Relaxed structures: ZrWAg2S4

Hydrostatic pressure was applied to ZrWAg2S4. The atoms and the lattice relaxed at each pressure.

ZrWAg2S4 (P3m1), at 0.5 GPa, relaxed in PBE+D3(BJ) (VASP):
{"group": "P3m1", "cell": {"a": 3.289, "c": 15.418}, "sites": [["Ag", "1a", 0, 0, 0.9773], ["Ag", "1c", "2/3", "1/3", 0.4831], ["S", "1a", 0, 0, 0.1359], ["S", "1a", 0, 0, 0.3359], ["S", "1c", "2/3", "1/3", 0.6406], ["S", "1c", "2/3", "1/3", 0.8581], ["W", "1c", "2/3", "1/3", 0.2338], ["Zr", "1a", 0, 0, 0.7473]]}

ZrWAg2S4 (P3m1), at 1 GPa, relaxed in PBE+D3(BJ) (VASP):
{"group": "P3m1", "cell": {"a": 3.283, "c": 15.387}, "sites": [["Ag", "1a", 0, 0, 0.9774], ["Ag", "1c", "2/3", "1/3", 0.4827], ["S", "1a", 0, 0, 0.1359], ["S", "1a", 0, 0, 0.3365], ["S", "1c", "2/3", "1/3", 0.6401], ["S", "1c", "2/3", "1/3", 0.8582], ["W", "1c", "2/3", "1/3", 0.2341], ["Zr", "1a", 0, 0, 0.7471]]}

ZrWAg2S4 (P3m1), at 1.5 GPa, relaxed in PBE+D3(BJ) (VASP):
{"group": "P3m1", "cell": {"a": 3.277, "c": 15.355}, "sites": [["Ag", "1a", 0, 0, 0.9775], ["Ag", "1c", "2/3", "1/3", 0.4822], ["S", "1a", 0, 0, 0.136], ["S", "1a", 0, 0, 0.3371], ["S", "1c", "2/3", "1/3", 0.6397], ["S", "1c", "2/3", "1/3", 0.8582], ["W", "1c", "2/3", "1/3", 0.2344], ["Zr", "1a", 0, 0, 0.7469]]}
